Relaxed structures: BC2N

In BC2N, every C atom was replaced by O or Si. Each began in the structure of BC2N, and the atoms and the lattice relaxed within its symmetry.

BO2N (Pmm2), relaxed in PBEsol (Quantum ESPRESSO) (doubtful):
{"group": "Pmm2", "cell": {"a": 2.327, "b": 2.745, "c": 5.769}, "sites": [["B", "1c", 0.5, 0, 0.1581], ["N", "1d", 0.5, 0.5, 0.3246], ["O", "1a", 0, 0, 0.0317], ["O", "1b", 0, 0.5, 0.4865]]}

BSi2N (Pmm2), unstable to distortion according to a learned potential, relaxed in PBEsol (Quantum ESPRESSO):
{"group": "Pmm2", "cell": {"a": 2.599, "b": 3.551, "c": 4.708}, "sites": [["B", "1b", 0, 0.5, 0.8244], ["N", "1d", 0.5, 0.5, 0.6348], ["Si", "1a", 0, 0, 0.0514], ["Si", "1c", 0.5, 0, 0.4883]]}

BO2N (Pmm2), held on the lattice of BC2N, relaxed in PBEsol (Quantum ESPRESSO):
{"group": "Pmm2", "cell": {"a": 2.524, "b": 2.549, "c": 3.625}, "sites": [["B", "1b", 0, 0.5, 0.8754], ["N", "1d", 0.5, 0.5, 0.6497], ["O", "1a", 0, 0, 0.0181], ["O", "1c", 0.5, 0, 0.4558]]}
